LaSeF (R-3m)

This crystal was modelled from LaSF (R-3m; itself a constructed crystal) by replacing S by Se.

r2SCAN: meta-GGA DFT (VASP), gave the structure
G0W0@r2SCAN: many-body GW (VASP), at the r2SCAN geometry

Computing times, on virtual CPUs of a shared AMD EPYC server
Method | k-points | One run
r2SCAN (VASP) | 7×7×7 | 4.9 min on 4 CPUs
CAM-B3LYP (VASP) | 4×4×4 | 6 min on 16 CPUs
HSE06 (VASP) | 4×4×4 | 5.1 min on 16 CPUs
G0W0@r2SCAN (VASP) | 4×4×4 | 13 min on 16 CPUs
One run is the wall time to compute the 6-atom cell from scratch, at fixed geometry with those k-points, plus any analysis of its bands, orbitals and charges, which differs between methods.

The G0W0@r2SCAN gap is rough, as its basis and k-mesh aren't fully converged. For the thermal conductivity, force constants were fitted to randomly displaced supercells, with k-meshes of their own, for the phonons' Boltzmann equation with three-phonon, four-phonon and isotope scattering. The crystal is perfect, ordered and at its 0 K volume, and conduction and scattering by electrons are left out. With r2SCAN or PBEsol, half of about 90 measured crystals came within a fifth and nine in ten within a factor of 2, not counting the softest and most anharmonic, for which no value is given. Heat that tunnels between modes is added, by Wigner's formula. Where no program gave Born charges under r2SCAN, PBEsol's were used, which in eleven tests changed a value by up to 4%.

Property | Method and value
Band gap (eV) | r2SCAN gives 2.66, G0W0@r2SCAN gives 3.37
Formation energy (eV/atom) | r2SCAN gives −3.270
Volume per atom (Å³) | r2SCAN gives 25.18
Mean lattice thermal conductivity at 300 K (W/(m K)) | r2SCAN gives 3.43

In r2SCAN the gap is indirect; the valence edge is mainly Se p; the conduction edge is mainly La d. CAM-B3LYP typically makes a semiconductor's gap 2.5 eV too wide. The hybrid CAM-B3LYP in the program VASP disagrees on the band gap, giving 5.92 eV.

A sample of this composition has been made, with a cell that fits P63/mmc (quoted by University of Stuttgart dissertation, ch. 3.5 (author and year not shown)).

At 0 K, r2SCAN finds no imaginary vibration at the zone centre, though PBEsol in the program VASP finds a vibration that is very soft or unstable.

The crystal is trigonal (R-3m). Its primitive cell in fractional coordinates:
a, b, c = 4.324, 4.324, 9.662 Å; α, β, γ = 90°, 102.93°, 120°
F 0.652 0.326 0.9781
F 0.348 0.674 0.0219
Se 0.2161 0.1081 0.3242
Se 0.7839 0.8919 0.6758
La 0 0 0
La 0 0.5 0.5